Relaxed structures: HfZrGe2O8

A uniaxial stress strained HfZrGe2O8 along [001]. Positive strain is tensile. The atoms and the rest of the lattice relaxed, so that the only stress is the imposed one.

HfZrGe2O8 (I-4), -1.5% uniaxial strain along [001], relaxed in PBEsol (Quantum ESPRESSO):
{"group": "I-4", "cell": {"a": 4.877, "c": 10.347}, "sites": [["Ge", "2a", 0, 0, 0], ["Ge", "2d", 0, 0.5, 0.75], ["Hf", "2b", 0, 0, 0.5], ["O", "8g", 0.1723, 0.768, 0.6661], ["O", "8g", 0.1744, 0.2676, 0.0831], ["Zr", "2c", 0, 0.5, 0.25]]}

HfZrGe2O8 (I-4), -3% uniaxial strain along [001], relaxed in PBEsol (Quantum ESPRESSO):
{"group": "I-4", "cell": {"a": 4.896, "c": 10.19}, "sites": [["Ge", "2a", 0, 0, 0], ["Ge", "2d", 0, 0.5, 0.75], ["Hf", "2b", 0, 0, 0.5], ["O", "8g", 0.1715, 0.7679, 0.6656], ["O", "8g", 0.1736, 0.2674, 0.0837], ["Zr", "2c", 0, 0.5, 0.25]]}

HfZrGe2O8 (I-4), -4.5% uniaxial strain along [001], relaxed in PBEsol (Quantum ESPRESSO):
{"group": "I-4", "cell": {"a": 4.916, "c": 10.032}, "sites": [["Ge", "2a", 0, 0, 0], ["Ge", "2d", 0, 0.5, 0.75], ["Hf", "2b", 0, 0, 0.5], ["O", "8g", 0.1706, 0.7678, 0.6651], ["O", "8g", 0.1727, 0.2672, 0.0841], ["Zr", "2c", 0, 0.5, 0.25]]}

HfZrGe2O8 (I-4), -4.5% uniaxial strain along [001], other dimensions held, relaxed in PBEsol (Quantum ESPRESSO):
{"group": "I-4", "cell": {"a": 4.862, "c": 10.032}, "sites": [["Ge", "2a", 0, 0, 0], ["Ge", "2d", 0, 0.5, 0.75], ["Hf", "2b", 0, 0, 0.5], ["O", "8g", 0.1727, 0.7667, 0.6644], ["O", "8g", 0.1748, 0.2662, 0.0848], ["Zr", "2c", 0, 0.5, 0.25]]}
